Relaxed structures: Be2SnGeP4

Films of Be2SnGeP4 with (100) faces were cut to different thicknesses. Each has the bulk's composition, and bare surfaces. The in-plane lattice was held at the bulk's, and all atoms relaxed.

The (100) surface of Be2SnGeP4 (I-4), 5.3 Å film, relaxed in r2SCAN (VASP):
16
Lattice="5.2966 0 0 0 10.6457 0 0 0 18.1093" pbc="T T F"
P 4.712 6.313 6.716
P 1.008 4.819 7.058
Be 0.065 3.064 7.552
Be 2.927 5.616 7.911
Ge 0.321 7.777 8.206
Sn 2.032 9.835 8.322
P 0.749 1.372 8.574
P 3.723 3.787 8.664
P 4.222 9.11 9.445
P 1.899 6.695 9.535
Sn 0.616 4.512 9.788
Ge 2.328 2.454 9.903
Be 5.018 0.293 10.198
Be 2.584 8.387 10.557
P 1.64 10.142 11.051
P 3.233 0.99 11.393

The (100) surface of Be2SnGeP4 (I-4), 5.3 Å film, relaxed in PBEsol (GPAW):
16
Lattice="5.276 0 0 0 10.6171 0 0 0 18.1093" pbc="T T F"
P 4.696 6.295 6.691
P 1.036 4.817 7.058
Be 0.084 3.053 7.525
Be 2.937 5.624 7.901
Ge 0.313 7.742 8.223
Sn 2.014 9.799 8.354
P 0.712 1.359 8.575
P 3.71 3.778 8.621
P 1.926 6.668 9.534
P 4.204 9.087 9.488
Sn 0.624 4.491 9.755
Ge 2.325 2.433 9.886
Be 4.978 0.316 10.209
Be 2.554 8.362 10.584
P 1.602 10.126 11.052
P 3.218 0.986 11.418

The (100) surface of Be2SnGeP4 (I-4), 7.9 Å film, relaxed in r2SCAN (VASP):
24
Lattice="5.2966 0 0 0 10.6457 0 0 0 20.7432" pbc="T T F"
P 0.862 4.62 6.806
P 4.645 6.073 6.972
Sn 2.382 10.253 7.308
Be 2.665 5.364 7.776
Ge 0.28 8.128 7.8
Be 0.215 2.965 8.032
P 3.822 3.827 8.912
P 1.169 1.273 8.976
P 1.67 6.777 9.109
P 3.989 9.297 9.142
Be 0 0.011 10.372
Ge 2.648 2.438 10.372
Sn 0 5.342 10.372
Be 2.648 8.122 10.372
P 3.627 6.777 11.635
P 1.308 9.297 11.601
P 4.127 1.273 11.767
P 1.475 3.827 11.831
Be 5.081 2.965 12.711
Ge 5.017 8.128 12.943
Be 2.632 5.364 12.967
Sn 2.914 10.253 13.435
P 0.652 6.073 13.771
P 4.435 4.62 13.937

The (100) surface of Be2SnGeP4 (I-4), 7.9 Å film, relaxed in PBEsol (GPAW):
24
Lattice="5.276 0 0 0 10.6171 0 0 0 20.7432" pbc="T T F"
P 0.902 4.605 6.823
P 4.652 6.067 7.037
Sn 2.391 10.219 7.318
Be 2.691 5.351 7.794
Ge 0.315 8.142 7.818
Be 0.251 2.963 8.046
P 3.815 3.806 8.901
P 1.16 1.247 8.972
P 1.688 6.742 9.128
P 3.983 9.28 9.166
Be 0 0.016 10.372
Ge 2.638 2.417 10.372
Sn 0 5.311 10.372
Be 2.638 8.126 10.372
P 3.588 6.742 11.615
P 1.293 9.28 11.577
P 4.116 1.247 11.771
P 1.461 3.806 11.843
Be 5.025 2.963 12.698
Be 2.585 5.351 12.949
Ge 4.961 8.142 12.925
Sn 2.885 10.219 13.425
P 0.624 6.067 13.706
P 4.374 4.605 13.92

The (100) surface of Be2SnGeP4 (I-4), 10.5 Å film, relaxed in r2SCAN (VASP):
32
Lattice="5.2966 0 0 0 10.6457 0 0 0 23.3771" pbc="T T F"
P 5.021 6.277 6.421
Sn 2.361 10.147 7.211
P 1.326 5.13 7.467
Be 3.411 5.381 7.454
Ge 0.306 8.168 7.821
Be 0.469 3.181 8.262
P 1.212 1.293 8.898
P 3.927 3.917 8.937
P 3.914 9.181 9.107
P 1.44 6.592 9.188
Be 5.241 10.576 10.14
Ge 2.615 2.524 10.312
Be 2.801 7.843 10.393
Sn 5.258 5.213 10.639
P 1.189 9.08 11.357
P 4.225 1.307 11.452
P 3.72 6.63 11.925
P 1.46 3.757 12.02
Sn 2.686 10.536 12.739
Be 5.144 2.52 12.984
Ge 0.034 7.847 13.065
Be 2.704 5.253 13.237
P 1.208 1.269 14.189
P 4.031 3.858 14.27
P 4.018 9.24 14.44
P 1.437 6.616 14.479
Be 2.18 8.504 15.115
Ge 2.342 2.845 15.556
Be 4.533 0.058 15.923
P 1.322 10.453 15.91
Sn 0.287 4.824 16.166
P 2.924 0.954 16.956

The (100) surface of Be2SnGeP4 (I-4), 10.5 Å film, relaxed in PBEsol (GPAW):
32
Lattice="5.276 0 0 0 10.6171 0 0 0 23.3771" pbc="T T F"
P 4.963 6.286 6.447
Sn 2.347 10.118 7.241
P 1.286 5.098 7.466
Be 3.354 5.448 7.544
Ge 0.317 8.158 7.847
Be 0.447 3.176 8.288
P 1.184 1.275 8.908
P 3.878 3.917 8.943
P 3.893 9.163 9.134
P 1.46 6.562 9.203
Be 5.231 10.534 10.147
Ge 2.588 2.509 10.332
Be 2.808 7.811 10.401
Sn 5.244 5.178 10.653
P 1.185 9.033 11.311
P 4.226 1.29 11.449
P 3.688 6.599 11.928
P 1.453 3.724 12.066
Sn 2.67 10.486 12.724
Be 5.106 2.503 12.976
Ge 0.05 7.817 13.045
Be 2.683 5.226 13.23
P 1.178 1.253 14.174
P 4.021 3.854 14.243
P 4.036 9.225 14.434
P 1.454 6.584 14.469
Be 2.191 8.485 15.09
Ge 2.321 2.849 15.53
Be 4.56 0.14 15.833
P 1.352 10.406 15.912
Sn 0.291 4.809 16.136
P 2.951 0.977 16.93

The (100) surface of Be2SnGeP4 (I-4), 13.2 Å film, relaxed in r2SCAN (VASP):
40
Lattice="5.2966 0 0 0 10.6457 0 0 0 26.0111" pbc="T T F"
P 0.849 4.651 6.788
P 4.635 6.104 6.954
Sn 2.35 10.224 7.286
Be 2.641 5.414 7.753
Ge 0.266 8.098 7.844
Be 0.174 2.996 7.994
P 1.155 1.315 8.924
P 3.801 3.915 8.892
P 1.696 6.775 9.139
P 3.94 9.26 9.131
Be 5.235 0.003 10.233
Ge 2.586 2.555 10.347
Sn 0.036 5.334 10.38
Be 2.725 8.03 10.474
P 1.222 9.29 11.457
P 4.166 1.344 11.57
P 3.793 6.694 11.808
P 1.384 3.863 11.881
Be 0 2.608 13.006
Be 2.648 5.257 13.006
Ge 0 8.005 13.006
Sn 2.648 10.631 13.006
P 3.912 3.863 14.13
P 1.503 6.694 14.203
P 1.13 1.344 14.441
P 4.074 9.29 14.554
Be 2.572 8.03 15.537
Sn 5.26 5.334 15.631
Ge 2.711 2.555 15.664
Be 0.062 0.003 15.778
P 3.601 6.775 16.872
P 1.356 9.26 16.88
P 4.141 1.315 17.087
P 1.495 3.915 17.119
Be 5.123 2.996 18.017
Ge 5.03 8.098 18.167
Be 2.655 5.414 18.258
Sn 2.947 10.224 18.725
P 0.662 6.104 19.057
P 4.448 4.651 19.223

The (100) surface of Be2SnGeP4 (I-4), 13.2 Å film, relaxed in PBEsol (GPAW):
40
Lattice="5.276 0 0 0 10.6171 0 0 0 26.0111" pbc="T T F"
P 0.867 4.634 6.821
P 4.616 6.093 7.004
Sn 2.338 10.185 7.311
Be 2.646 5.411 7.768
Ge 0.273 8.102 7.874
Be 0.194 2.988 8.019
P 1.146 1.293 8.938
P 3.789 3.909 8.887
P 1.709 6.761 9.159
P 3.912 9.242 9.169
Be 5.218 0.001 10.246
Ge 2.574 2.547 10.357
Sn 0.04 5.318 10.38
Be 2.72 8.012 10.503
P 1.216 9.267 11.445
P 4.171 1.34 11.578
P 3.762 6.664 11.814
P 1.374 3.851 11.901
Be 0 2.595 13.006
Be 2.638 5.232 13.006
Ge 0 7.98 13.006
Sn 2.638 10.604 13.006
P 3.902 3.851 14.11
P 1.514 6.664 14.197
P 1.105 1.34 14.433
P 4.06 9.267 14.567
Be 2.556 8.012 15.508
Sn 5.236 5.318 15.631
Ge 2.702 2.547 15.654
Be 0.058 0.001 15.765
P 1.364 9.242 16.842
P 3.567 6.761 16.852
P 4.13 1.293 17.073
P 1.487 3.909 17.124
Be 5.082 2.988 17.992
Ge 5.003 8.102 18.137
Be 2.63 5.411 18.243
Sn 2.938 10.185 18.7
P 0.66 6.093 19.007
P 4.409 4.634 19.19
